Relaxed structures: InGaSSe

In InGaSSe, every In atom was replaced by Li, Cu or Au. Each began in the structure of InGaSSe, and the atoms and the lattice relaxed within its symmetry.

InGaSSe (P-6m2), relaxed in PBE+D3(BJ) (Quantum ESPRESSO):
{"group": "P-6m2", "cell": {"a": 3.802, "c": 15.978}, "sites": [["Ga", "2i", "2/3", "1/3", 0.4231], ["In", "2g", 0, 0, 0.0868], ["S", "2g", 0, 0, 0.3615], ["Se", "2h", "1/3", "2/3", 0.1752]]}

CuGaSSe (P-6m2), unstable to distortion according to a learned potential, relaxed in PBE+D3(BJ) (Quantum ESPRESSO):
{"group": "P-6m2", "cell": {"a": 3.675, "c": 14.679}, "sites": [["Cu", "2g", 0, 0, 0.0856], ["Ga", "2i", "2/3", "1/3", 0.4165], ["S", "2g", 0, 0, 0.3457], ["Se", "2h", "1/3", "2/3", 0.1435]]}

AuGaSSe (P-6m2), unstable to distortion according to a learned potential, relaxed in PBE+D3(BJ) (Quantum ESPRESSO) (doubtful):
{"group": "P-6m2", "cell": {"a": 3.875, "c": 14.921}, "sites": [["Au", "2g", 0, 0, 0.0933], ["Ga", "2i", "2/3", "1/3", 0.4175], ["S", "2g", 0, 0, 0.3542], ["Se", "2h", "1/3", "2/3", 0.158]]}

LiGaSSe (P-6m2), held on the lattice of InGaSSe, relaxed in PBE+D3(BJ) (Quantum ESPRESSO):
{"group": "P-6m2", "cell": {"a": 3.801, "c": 15.968}, "sites": [["Ga", "2i", "2/3", "1/3", 0.4223], ["Li", "2g", 0, 0, 0.1089], ["S", "2g", 0, 0, 0.3619], ["Se", "2h", "1/3", "2/3", 0.178]]}
